Relaxed structures: ZrTiN2

The Ti and Zr atoms of ZrTiN2 were arranged in different patterns on the sites that they share. All patterns used one cell of 12 atoms with 6 of these sites, and the atoms and the lattice relaxed.

ZrTiN2 (C2/m), C2/m order, relaxed in LDA (CP2K):
{"group": "C2/m", "cell": {"a": 13.468, "b": 3.077, "c": 6.162, "beta": 103.31}, "sites": [["N", "4i", 0.005, 0.5, 0.7651], ["N", "4i", 0.1666, 0, 0.069], ["N", "4i", 0.1675, 0, 0.5944], ["Ti", "2a", 0, 0, 0], ["Ti", "4i", 0.166, 0.5, 0.8389], ["Zr", "2c", 0, 0, 0.5], ["Zr", "4i", 0.1658, 0.5, 0.3244]]}

ZrTiN2 (C2/m), R-3m order, relaxed in LDA (CP2K):
{"group": "C2/m", "cell": {"a": 5.339, "b": 3.082, "c": 5.323, "beta": 109.49}, "sites": [["N", "4i", 0.244, 0.5, 0.2318], ["Ti", "2a", 0, 0, 0], ["Zr", "2d", 0, 0.5, 0.5]]}

ZrTiN2 (Cm), relaxed in r2SCAN (VASP):
{"group": "Cm", "cell": {"a": 13.68, "b": 3.141, "c": 6.274, "beta": 103.27}, "sites": [["N", "2a", 0.0017, 0.5, 0.7408], ["N", "2a", 0.1651, 0, 0.5721], ["N", "2a", 0.169, 0, 0.0745], ["N", "2a", 0.3298, 0.5, 0.3941], ["N", "2a", 0.3303, 0.5, 0.9162], ["N", "2a", 0.4992, 0, 0.2395], ["Ti", "2a", 0.1693, 0.5, 0.8318], ["Ti", "2a", 0.1702, 0.5, 0.3176], ["Ti", "2a", 0.3234, 0, 0.1518], ["Zr", "2a", 0.0023, 0, 0.4885], ["Zr", "2a", 0.0032, 0, 0.994], ["Zr", "2a", 0.3265, 0, 0.6535]]}

ZrTiN2 (Cm), relaxed in PBEsol (VASP):
{"group": "Cm", "cell": {"a": 13.56, "b": 3.118, "c": 6.23, "beta": 103.29}, "sites": [["N", "2a", 0.0007, 0.5, 0.7605], ["N", "2a", 0.1704, 0, 0.0833], ["N", "2a", 0.1712, 0, 0.6072], ["N", "2a", 0.3305, 0.5, 0.9253], ["N", "2a", 0.3347, 0.5, 0.4278], ["N", "2a", 0.4972, 0, 0.2586], ["Ti", "2a", 0.1753, 0.5, 0.8475], ["Ti", "2a", 0.3303, 0, 0.6824], ["Ti", "2a", 0.3312, 0, 0.1687], ["Zr", "2a", 0.1723, 0.5, 0.3459], ["Zr", "2a", 0.4975, 0.5, 0.0066], ["Zr", "2a", 0.4986, 0.5, 0.5117]]}

ZrTiN2 (Cm), relaxed in LDA (CP2K):
{"group": "Cm", "cell": {"a": 13.449, "b": 3.093, "c": 6.183, "beta": 103.3}, "sites": [["N", "2a", 0.0031, 0.5, 0.7416], ["N", "2a", 0.1654, 0, 0.5722], ["N", "2a", 0.1698, 0, 0.0748], ["N", "2a", 0.3284, 0.5, 0.3922], ["N", "2a", 0.3293, 0.5, 0.917], ["N", "2a", 0.4993, 0, 0.2395], ["Ti", "2a", 0.1686, 0.5, 0.8315], ["Ti", "2a", 0.1695, 0.5, 0.3172], ["Ti", "2a", 0.3251, 0, 0.1529], ["Zr", "2a", 0.0013, 0, 0.4883], ["Zr", "2a", 0.0024, 0, 0.9933], ["Zr", "2a", 0.3279, 0, 0.6541]]}
